Relaxed structures: AlGaP2Te4Se4

A uniaxial stress strained AlGaP2Te4Se4 along [100]. Positive strain is tensile. Indices refer to the conventional cell of the ordered crystal (P1). The atoms and the rest of the lattice relaxed, so that the only stress is the imposed one.

AlGaP2Te4Se4 (P1), -0.5% uniaxial strain along [100], relaxed in HSE06 (our DFT code):
12
Lattice="6.5135 0.2031 -0.2795 0.9843 -4.0032 5.1158 0.3439 -6.9841 -5.132" pbc="T T T"
Ga 6.773 -6.823 -5.305
Se 1.086 -5.87 -3.038
Te 4.434 -3.708 -1.92
Te 1.848 -9.289 -1.796
P 0.755 -7.155 -1.252
Te 4.94 -7.6 -1.047
Te 1.038 -2.226 -0.866
Al 3.82 -5.436 -0.026
Se 4.135 -0.461 0.367
Se 1.553 -6.066 0.512
Se 4.632 -4.277 1.93
P 4.334 -5.565 3.729

AlGaP2Te4Se4 (P1), -0.5% uniaxial strain along [100], relaxed in PBEsol (VASP):
12
Lattice="6.4641 0.0157 -0.0067 1.3016 -3.9172 5.0717 0.3251 -6.5667 -4.855" pbc="T T T"
Ga 6.702 -6.619 -4.722
Se 1.251 -5.447 -2.843
Te 4.53 -3.619 -1.707
Te 2.117 -8.855 -1.598
P 0.892 -6.749 -1.046
Te 0.926 -2.284 -0.885
Te 4.952 -7.51 -0.807
Al 3.935 -5.305 0.258
Se 4.072 -0.543 0.707
Se 1.659 -5.811 0.846
Se 4.936 -4.107 2.096
P 4.617 -5.416 3.904

AlGaP2Te4Se4 (P1), -0.5% uniaxial strain along [100], relaxed in r2SCAN (our DFT code):
12
Lattice="6.5137 0.185 -0.2414 1.0249 -3.991 5.1158 0.3328 -6.9317 -5.1029" pbc="T T T"
Ga 6.76 -6.79 -5.233
Se 1.101 -5.812 -3.024
Te 4.443 -3.705 -1.9
Te 1.871 -9.247 -1.78
P 0.768 -7.101 -1.23
Te 4.939 -7.589 -1.005
Te 1.022 -2.232 -0.858
Al 3.834 -5.414 0.016
Se 4.131 -0.463 0.415
Se 1.562 -6.028 0.555
Se 4.678 -4.246 1.95
P 4.374 -5.537 3.758

AlGaP2Te4Se4 (P1), +0.5% uniaxial strain along [100], relaxed in HSE06 (our DFT code):
12
Lattice="6.5774 0.1792 -0.2622 1.0281 -4.0032 5.1206 0.3564 -6.9444 -5.109" pbc="T T T"
Ga 6.849 -6.813 -5.266
Se 1.103 -5.837 -3.017
Te 4.483 -3.703 -1.902
Te 1.89 -9.251 -1.771
P 0.781 -7.124 -1.23
Te 5.023 -7.591 -1.015
Te 1.066 -2.224 -0.856
Al 3.876 -5.433 -0.006
Se 4.188 -0.474 0.379
Se 1.6 -6.045 0.531
Se 4.696 -4.277 1.948
P 4.411 -5.567 3.748

AlGaP2Te4Se4 (P1), +0.5% uniaxial strain along [100], relaxed in PBEsol (VASP):
12
Lattice="6.5291 -0.028 0.0259 1.3665 -3.917 5.0721 0.3482 -6.5302 -4.8291" pbc="T T T"
Ga 6.788 -6.63 -4.667
Se 4.475 -7.098 -4.097
Se 1.284 -5.419 -2.823
Te 4.593 -3.621 -1.677
Te 2.193 -8.816 -1.573
P 0.939 -6.723 -1.024
Te 0.941 -2.289 -0.876
Te 5.047 -7.518 -0.765
Al 4.011 -5.314 0.287
Se 1.725 -5.794 0.866
Se 5.025 -4.121 2.121
P 4.715 -5.432 3.931

AlGaP2Te4Se4 (P1), +0.5% uniaxial strain along [100], relaxed in r2SCAN (our DFT code):
12
Lattice="6.5775 0.1577 -0.2175 1.0756 -3.9909 5.1197 0.3443 -6.8883 -5.0751" pbc="T T T"
Ga 6.833 -6.778 -5.183
Se 1.119 -5.775 -2.999
Te 4.492 -3.701 -1.878
Te 1.919 -9.206 -1.753
P 0.799 -7.068 -1.205
Te 5.026 -7.58 -0.966
Te 1.047 -2.232 -0.846
Al 3.893 -5.41 0.042
Se 4.184 -0.479 0.435
Se 1.612 -6.007 0.58
Se 4.747 -4.245 1.974
P 4.457 -5.54 3.781

AlGaP2Te4Se4 (P1), +1% uniaxial strain along [100], relaxed in HSE06 (our DFT code):
12
Lattice="6.6093 0.1685 -0.2548 1.0479 -4.0033 5.1221 0.3623 -6.9264 -5.0981" pbc="T T T"
Ga 6.885 -6.807 -5.249
Se 1.11 -5.822 -3.007
Te 4.504 -3.701 -1.894
Te 1.91 -9.234 -1.761
P 0.794 -7.11 -1.22
Te 5.065 -7.586 -1
Te 1.079 -2.223 -0.85
Al 3.903 -5.431 0.003
Se 4.215 -0.48 0.385
Se 1.624 -6.036 0.539
Se 4.726 -4.276 1.957
P 4.447 -5.568 3.757

AlGaP2Te4Se4 (P1), +1% uniaxial strain along [100], relaxed in PBEsol (VASP):
12
Lattice="6.5616 -0.0501 0.0412 1.398 -3.9184 5.073 0.3606 -6.5117 -4.8151" pbc="T T T"
Ga 6.832 -6.635 -4.639
Se 4.515 -7.092 -4.07
Se 1.302 -5.406 -2.812
Te 4.624 -3.622 -1.662
Te 2.231 -8.797 -1.56
P 0.962 -6.711 -1.012
Te 0.948 -2.291 -0.87
Te 5.094 -7.522 -0.743
Al 4.048 -5.319 0.301
Se 1.757 -5.785 0.878
Se 5.07 -4.131 2.134
P 4.763 -5.441 3.945

AlGaP2Te4Se4 (P1), +1% uniaxial strain along [100], relaxed in r2SCAN (our DFT code):
12
Lattice="6.6093 0.1449 -0.2066 1.0992 -3.9911 5.1209 0.3497 -6.8687 -5.0622" pbc="T T T"
Ga 6.869 -6.773 -5.16
Se 1.128 -5.759 -2.988
Te 4.516 -3.699 -1.868
Te 1.941 -9.187 -1.741
P 0.813 -7.053 -1.193
Te 5.067 -7.576 -0.948
Te 1.059 -2.231 -0.84
Al 3.921 -5.408 0.053
Se 4.211 -0.487 0.444
Se 1.637 -5.997 0.591
Se 4.78 -4.245 1.984
P 4.497 -5.542 3.792

AlGaP2Te4Se4 (P1), +1% uniaxial strain along [100], other dimensions held, relaxed in HSE06 (our DFT code):
12
Lattice="6.6108 0.1916 -0.2713 1.0225 -4.0028 5.1188 0.3533 -6.9614 -5.1195" pbc="T T T"
Ga 6.875 -6.817 -5.289
Se 1.089 -5.851 -3.028
Te 4.494 -3.703 -1.909
Te 1.886 -9.264 -1.781
P 0.778 -7.137 -1.239
Te 5.053 -7.589 -1.022
Te 1.078 -2.22 -0.849
Al 3.885 -5.438 -0.019
Se 4.217 -0.469 0.366
Se 1.607 -6.054 0.515
Se 4.7 -4.279 1.937
P 4.42 -5.564 3.74

AlGaP2Te4Se4 (P1), +1% uniaxial strain along [100], other dimensions held, relaxed in PBEsol (VASP):
12
Lattice="6.5616 -0.0066 0.0099 1.3478 -3.9154 5.0698 0.3404 -6.5491 -4.8428" pbc="T T T"
Ga 6.809 -6.629 -4.702
Se 1.258 -5.437 -2.835
Te 4.616 -3.612 -1.686
Te 2.187 -8.825 -1.581
P 0.92 -6.74 -1.033
Te 0.956 -2.287 -0.873
Te 5.061 -7.514 -0.78
Al 4.008 -5.314 0.264
Se 4.151 -0.552 0.71
Se 1.717 -5.795 0.845
Se 5.01 -4.119 2.106
P 4.709 -5.428 3.918

AlGaP2Te4Se4 (P1), +1% uniaxial strain along [100], other dimensions held, relaxed in r2SCAN (our DFT code):
12
Lattice="6.6111 0.174 -0.2332 1.0622 -3.9893 5.1166 0.342 -6.9102 -5.0905" pbc="T T T"
Ga 6.863 -6.785 -5.217
Se 1.102 -5.793 -3.013
Te 4.505 -3.701 -1.893
Te 1.907 -9.222 -1.767
P 0.788 -7.084 -1.216
Te 5.049 -7.578 -0.981
Te 1.067 -2.226 -0.841
Al 3.897 -5.413 0.021
Se 4.214 -0.473 0.415
Se 1.615 -6.017 0.56
Se 4.742 -4.244 1.955
P 4.462 -5.537 3.766
